Relaxed structures: HfGe2

In HfGe2, one Ge atom in 20 (6-fold site) was replaced by Al, Ga or As. All runs used one cell of 30 atoms, in which the atoms and the lattice relaxed.

Al substituting for Ge (6-fold site) in HfGe2 (C2/c), 1 in 20, relaxed in r2SCAN:
30
Lattice="3.7812 0 -7.5221 7.5583 0 3.759 -1.8906 -7.4996 3.761" pbc="T T T"
Hf 3.751 -1.585 -4.74
Hf 1.898 -5.898 -2.819
Hf 5.67 -5.877 -2.822
Ge 3.785 -3.725 -2.824
Ge 7.555 -3.725 -2.819
Ge 1.907 -0.878 -2.811
Al 5.67 -0.916 -2.822
Ge 9.432 -0.878 -2.832
Ge 3.785 -6.696 -0.922
Ge 7.558 -6.603 -0.945
Ge 1.893 -3.75 -0.944
Ge 5.665 -3.721 -0.942
Ge 9.449 -3.745 -0.942
Hf 3.754 -1.587 -0.908
Hf 7.589 -1.585 -0.903
Hf 1.889 -5.906 0.938
Hf 5.67 -5.906 0.941
Ge 0.004 -3.757 0.938
Ge 3.779 -3.762 0.939
Ge 7.555 -3.757 0.94
Ge 1.883 -0.887 0.933
Ge 5.676 -0.887 0.946
Ge 3.773 -6.696 2.801
Ge 0.001 -6.603 2.823
Ge 7.559 -6.612 2.819
Ge 1.894 -3.721 2.821
Ge 5.666 -3.75 2.823
Hf 3.805 -1.587 2.787
Hf 7.559 -1.595 2.819
Hf 5.661 -5.898 4.697

Al substituting for Ge (6-fold site) in HfGe2 (C2/c), 1 in 20, relaxed in PBEsol:
30
Lattice="3.7736 0 -7.5206 7.5435 0 3.7584 -1.8868 -7.353 3.7603" pbc="T T T"
Hf 3.74 -1.53 -4.741
Hf 1.894 -5.808 -2.816
Hf 5.659 -5.787 -2.821
Ge 3.779 -3.648 -2.822
Ge 7.538 -3.648 -2.82
Ge 1.906 -0.888 -2.809
Al 5.659 -0.944 -2.821
Ge 9.412 -0.888 -2.833
Ge 3.778 -6.54 -0.918
Ge 7.545 -6.443 -0.945
Ge 1.889 -3.678 -0.942
Ge 5.654 -3.651 -0.94
Ge 9.43 -3.674 -0.942
Hf 3.744 -1.53 -0.902
Hf 7.578 -1.53 -0.901
Hf 1.884 -5.813 0.938
Hf 5.66 -5.813 0.94
Ge 0.001 -3.681 0.937
Ge 3.772 -3.687 0.939
Ge 7.543 -3.681 0.942
Ge 1.877 -0.898 0.935
Ge 5.667 -0.898 0.943
Ge 3.766 -6.54 2.796
Ge 7.544 -6.453 2.818
Ge -0.001 -6.443 2.823
Ge 1.89 -3.651 2.819
Ge 5.655 -3.678 2.821
Hf 3.8 -1.53 2.781
Hf 7.544 -1.536 2.818
Hf 5.65 -5.808 4.694

Ga substituting for Ge (6-fold site) in HfGe2 (C2/c), 1 in 20, relaxed in r2SCAN:
30
Lattice="3.7772 0 -7.5031 7.5509 0 3.7498 -1.8886 -7.5218 3.7515" pbc="T T T"
Hf 3.764 -1.598 -4.706
Hf 1.895 -5.915 -2.812
Hf 5.664 -5.906 -2.814
Ge 3.779 -3.75 -2.816
Ge 7.549 -3.75 -2.812
Ge 1.897 -0.883 -2.811
Ga 5.664 -0.895 -2.814
Ge 9.431 -0.883 -2.818
Ge 3.78 -6.693 -0.923
Ge 7.551 -6.63 -0.94
Ge 1.89 -3.758 -0.941
Ge 9.44 -3.756 -0.94
Ge 5.661 -3.744 -0.938
Hf 3.765 -1.598 -0.927
Hf 7.564 -1.598 -0.923
Hf 1.883 -5.914 0.936
Hf 5.668 -5.914 0.938
Ge 0.002 -3.765 0.937
Ge 3.776 -3.767 0.937
Ge 7.55 -3.765 0.937
Ge 1.887 -0.888 0.934
Ge 5.664 -0.888 0.94
Ge 3.771 -6.693 2.798
Ge 0 -6.63 2.814
Ge 7.551 -6.633 2.812
Ge 5.661 -3.758 2.815
Ge 1.89 -3.744 2.812
Hf 3.787 -1.598 2.801
Hf 7.551 -1.602 2.812
Hf 5.656 -5.915 4.686

Ga substituting for Ge (6-fold site) in HfGe2 (C2/c), 1 in 20, relaxed in PBEsol:
30
Lattice="3.7679 0 -7.4967 7.5323 0 3.7466 -1.8839 -7.3824 3.7484" pbc="T T T"
Hf 3.753 -1.546 -4.703
Hf 1.891 -5.828 -2.808
Hf 5.65 -5.819 -2.812
Ge 3.77 -3.678 -2.813
Ge 7.53 -3.678 -2.811
Ge 1.894 -0.894 -2.808
Ga 5.65 -0.912 -2.812
Ge 9.407 -0.894 -2.816
Ge 3.771 -6.542 -0.922
Ge 7.533 -6.479 -0.939
Ge 1.885 -3.69 -0.939
Ge 5.647 -3.675 -0.937
Ge 9.416 -3.688 -0.939
Hf 3.754 -1.546 -0.924
Hf 7.547 -1.546 -0.921
Hf 1.878 -5.825 0.935
Hf 5.655 -5.825 0.937
Ge 0.001 -3.694 0.936
Ge 3.766 -3.696 0.936
Ge 7.532 -3.694 0.937
Ge 1.882 -0.899 0.934
Ge 5.651 -0.899 0.939
Ge 0 -6.479 2.812
Ge 3.762 -6.542 2.794
Ge 7.532 -6.483 2.81
Ge 1.885 -3.675 2.81
Ge 5.647 -3.69 2.812
Hf 3.778 -1.546 2.796
Hf 7.532 -1.548 2.81
Hf 5.642 -5.828 4.681

As substituting for Ge (6-fold site) in HfGe2 (C2/c), 1 in 20, relaxed in r2SCAN:
30
Lattice="3.7882 0 -7.4968 7.5909 0 3.7557 -1.8941 -7.5286 3.7484" pbc="T T T"
Hf 3.799 -1.614 -4.679
Hf 1.887 -5.931 -2.816
Hf 5.689 -5.941 -2.808
Ge 3.791 -3.782 -2.806
Ge 7.586 -3.782 -2.81
Ge 1.899 -0.903 -2.813
As 5.689 -0.897 -2.808
Ge 9.479 -0.903 -2.803
Ge 3.79 -6.549 -0.956
Ge 7.587 -6.644 -0.929
Ge 1.896 -3.76 -0.933
Ge 5.694 -3.775 -0.933
Ge 9.484 -3.763 -0.93
Hf 3.805 -1.61 -0.935
Hf 7.579 -1.614 -0.937
Hf 1.905 -5.934 0.94
Hf 5.685 -5.934 0.941
Ge -0.002 -3.772 0.939
Ge 3.795 -3.76 0.94
Ge 7.591 -3.772 0.942
Ge 1.897 -0.885 0.948
Ge 5.693 -0.885 0.933
Ge 0.003 -6.644 2.81
Ge 7.59 -6.641 2.818
Ge 3.8 -6.549 2.837
Ge 1.896 -3.775 2.813
Ge 5.694 -3.76 2.814
Hf 3.785 -1.61 2.816
Hf 7.59 -1.607 2.818
Hf 5.702 -5.931 4.696

As substituting for Ge (6-fold site) in HfGe2 (C2/c), 1 in 20, relaxed in PBEsol:
30
Lattice="3.7799 0 -7.5021 7.5715 0 3.757 -1.8899 -7.3747 3.751" pbc="T T T"
Hf 3.794 -1.55 -4.682
Hf 1.883 -5.837 -2.82
Hf 5.675 -5.847 -2.811
Ge 3.783 -3.703 -2.81
Ge 7.567 -3.703 -2.811
Ge 1.893 -0.91 -2.816
As 5.675 -0.888 -2.811
Ge 9.457 -0.91 -2.805
Ge 3.78 -6.398 -0.962
Ge 7.567 -6.481 -0.93
Ge 1.891 -3.686 -0.935
Ge 5.678 -3.7 -0.934
Ge 9.461 -3.685 -0.932
Hf 7.556 -1.55 -0.939
Hf 3.797 -1.548 -0.94
Hf 1.903 -5.845 0.94
Hf 5.667 -5.845 0.941
Ge 0 -3.693 0.94
Ge 3.785 -3.682 0.94
Ge 7.571 -3.693 0.941
Ge 1.892 -0.894 0.944
Ge 5.678 -0.894 0.937
Ge 0.004 -6.481 2.811
Ge 7.571 -6.479 2.819
Ge 3.791 -6.398 2.842
Ge 1.892 -3.7 2.815
Ge 5.679 -3.686 2.816
Hf 3.773 -1.548 2.821
Hf 7.571 -1.549 2.819
Hf 5.688 -5.837 4.701
